Eu2Ag8As (Amm2)

The starting structure is that of Ce2Pt8P (Amm2), with Ce replaced by Eu, Pt replaced by Ag, and P replaced by As.

Method
VASP relaxed the atoms and the lattice in PBE+U, with PBE PAW potentials (As, Ag, Eu), a 520 eV cutoff, Gaussian smearing of 0.1 eV, U = 6 eV on Eu f and 6×5×5 k-points along the computed cell's own vectors. The spins are collinear and spin–orbit coupling is left out, so no moment has an orbital part. An atom's moment is the part within a sphere round it, so the atoms' moments needn't add up to the cell's. In a test, a search of spin orders like the one below ended with antiparallel spins for three in four known antiferromagnets, and with parallel ones for seven in eight ferromagnets.

Computing times, on virtual CPUs of a shared Intel Xeon server
Method | k-points | Work | Runs | Total CPU time
PBE+U (VASP) | 6×5×5 | 1 cell of 11 atoms, relaxed | 9 | 44 h
A total includes any relaxation, mostly from another method's geometry, and further runs for band edges, spin states, other properties or references, whose cells and meshes can differ.

The PBE+U formation energy is against the pure elements, each relaxed by the same method, and has no fitted corrections. In a test on known compounds, such values lay typically 0.05 eV per atom from measured enthalpies, and over 0.18 in one case of ten. It doesn't show whether the crystal is stable against other compounds.

Structure
The crystal is orthorhombic, Amm2 (No. 38), with a = 4.481 Å, b = 18.379 Å, c = 6.014 Å. These and the sites are of the conventional cell, and the computed one has 11 atoms.

Element | Site | Position | Spin moment in PBE+U (μB)
As | 2a | 0, 0, 0.7272 | −0.02
Ag | 4d | 0, 0.3843, 0.4997 | 0.00
Ag | 4d | 0, 0.2447, 0.2747 | 0.00
Ag | 4e | 1/2, 0.2077, 0.0219 | 0.00
Ag | 2b | 1/2, 0, 0.0090 | 0.00
Ag | 2a | 0, 0, 0.2963 | 0.00
Eu | 4e | 1/2, 0.3872, 0.0307 | 6.74

Results
Net spin moment of the 11-atom cell: PBE+U gives 14.21 μB
Formation energy: PBE+U gives −0.243 eV/atom
Volume: PBE+U gives 22.51 Å³ per atom

In PBE+U the state given has parallel spins, and no gap or one of under 0.1 eV. Its spins started with sizes of 7 μB on Eu. The crystal was first relaxed from a start with parallel spins, and two other patterns of signs were then tried at that geometry. The first state is the one given. The nearest other had antiparallel spins that cancel, and lay within 1 meV per atom of Eu of it, above or below. So small a difference leaves the true order open. The relaxation kept the symmetry of the atoms and their starting spins. Any distortions of under 0.02 Å were then averaged out.